Orthorhombic Ba3TaTi2O9 from first principles

The starting structure is that of BaTiO3 (Pm-3m), with 1/3 of the Ti replaced by Ta in one ordered arrangement.

The DFT code relaxed the cell in PBEsol, with the DFT code's soft PAW datasets, plane waves to 420 eV, Gaussian smearing of 0.1 eV. A copy was also relaxed with the machine-learned potential SevenNet-l3i5.

Computing times, on virtual CPUs of a shared Intel Xeon (Granite Rapids) server
Method | k-points | One run
PBEsol | 6×6×8 | 58 s on 1 CPU
SevenNet-l3i5 | n/a | 1.1 s on 1 CPU
One run is the wall time to compute the 15-atom cell from scratch, at fixed geometry with those k-points, plus any analysis of its bands, orbitals and charges, which differs between methods.

The density of states is a broadened average over interpolated bands, and can be 20% or more from the value at the Fermi level itself. The k-mesh alone can make changes of about 3% in the density of states, so its trend here is hardly resolved.

Property | Method and value
Formation energy (eV/atom) | PBEsol gives −3.183, SevenNet-l3i5 gives −3.049
Volume per atom (Å³) | PBEsol gives 12.90, SevenNet-l3i5 gives 13.60
Bulk modulus (GPa) | PBEsol gives 178
Density of states within 0.4 eV of E_F (states/eV per atom) | PBEsol gives 0.19
Shear modulus (GPa) | PBEsol gives 111
Highest phonon at Γ (cm⁻¹) | PBEsol gives 680, SevenNet-l3i5 gives 604

It has no band gap in PBEsol, and the states at the Fermi level are mainly Ti d.

At 0 K, PBEsol finds no imaginary vibration at the zone centre, though SevenNet-l3i5 finds it unstable, with imaginary vibration at the zone centre (down to 29i cm⁻¹).

{"space_group": "Cmmm (No. 65)", "abc_angstrom": [5.672, 17.013, 4.011], "angles": [90, 90, 90], "sites": [["O", "8p", 0.2512, 0.0827, 0], ["O", "4j", 0, 0.1662, 0.5], ["O", "2c", 0, 0.5, 0.5], ["O", "4e", 0.25, 0.25, 0], ["Ti", "4i", 0, 0.1688, 0], ["Ba", "2d", 0, 0, 0.5], ["Ba", "4j", 0, 0.329, 0.5], ["Ta", "2b", 0, 0.5, 0]]}